Ta3Ni (P4/mmm)

Ta3Ni was built from Zr3Ni (P4/mmm) by replacing Zr by Ta.

How was it computed?
PBEsol: plane-wave DFT (our DFT code), gave the structure
HSE06: hybrid DFT (our DFT code), relaxed for itself

Computing times, on virtual CPUs of a shared Intel Xeon server
Method | k-points | One run
PBEsol (our DFT code) | 11×11×5 | 20 s on 1 CPU
r2SCAN (our DFT code) | 11×11×5 | 34 s on 1 CPU
OFR2 (VASP) | 11×11×5 | not given
HSE06 (our DFT code) | 9×9×4 | 73 s on 2 CPUs
PBEsol+DMFT (w2dynamics) | 18×18×6 | not given
One run is the wall time to compute the 4-atom cell from scratch, at fixed geometry with those k-points, plus any analysis of its bands, orbitals and charges, which differs between methods. DMFT's k-points and times are for primitive cells, which can have fewer atoms, and one run covers its bands and all the iterations of its loop.

The cell's proportions changed by 27% as it relaxed. A machine-learned potential finds that this structure, once disturbed, distorts and gains at least 36 meV per atom. The properties listed below are for a state with no moment on Ni. The plasma energy is the unscreened one, from the bands' slopes on the Fermi surface, which was sampled on a fine grid of its own, and not on the k-mesh. It is not the plasmon's energy, which is shifted by transitions between bands. Among metals that have been measured, Drude fits to optical data mostly come within 10% of such values for simple and noble metals. They are up to about 40% lower for transition metals and their compounds, and lower still for strongly correlated ones. The mean over directions is a root mean square. Spin-orbit coupling can matter with Ta: in tests on metals with 5d elements, it lowered the plasma energy by 5% typically and 17% at most. The product ρλ of resistivity and mean free path follows from the Fermi surface alone, which was sampled on a fine grid of its own, and not on the k-mesh. It assumes one mean free path λ for all electrons, and gives neither ρ nor λ by itself. The smaller it is, the less resistivity a thin film's or wire's surfaces add. As a guide to real films it is rough: among metals that have been measured, fits to resistivity against thickness match it for some, and are larger for most, at times tenfold. The mean over directions is a harmonic one, and can be far from the value in any one direction: here the values in the basal plane and along c differ by a factor of up to 2.0. Spin-orbit coupling can matter with Ta: in tests on W and Pt, it raised ρλ by 10 to 25%. HSE06 tends to make a metal's bands too wide and its moments too large, so a GGA is often nearer to measurement.

Where are the atoms?
The crystal is tetragonal (P4/mmm). Its primitive cell in fractional coordinates:
a, b, c = 2.779, 2.779, 8.241 Å; α, β, γ = 90°, 90°, 90°
Ni 0 0 0.5
Ta 0 0 0
Ta 0.5 0.5 0.2823
Ta 0.5 0.5 0.7177

What does the calculation predict?
Method | Formation energy (eV/atom) | Volume per atom (Å³) | Drude plasma energy (mean over directions), in eV | Resistivity times mean free path, ρλ (mean over directions), in 10⁻¹⁶ Ω m²
PBEsol | −0.042 | 15.91 | 5.00 | 8.8
HSE06 | −0.004 | 16.19 | n/a | n/a

It has no band gap in PBEsol, and the states at the Fermi level are mainly Ta d. It has none in HSE06 either. Dynamical mean-field theory (PBEsol+DMFT in w2dynamics; U = 8.5 eV and J = 0.93 eV on Ni d) describes the paramagnet at 600 K. Such results depend on U and J. The paramagnet is a Fermi liquid. It has a mass enhancement of 1.1 and no large unscreened d moment.

What is known of its stability?
At 0 K, PBEsol finds it unstable against strain, though rev-vdW-DF2 in the program VASP finds no imaginary vibration at the zone centre.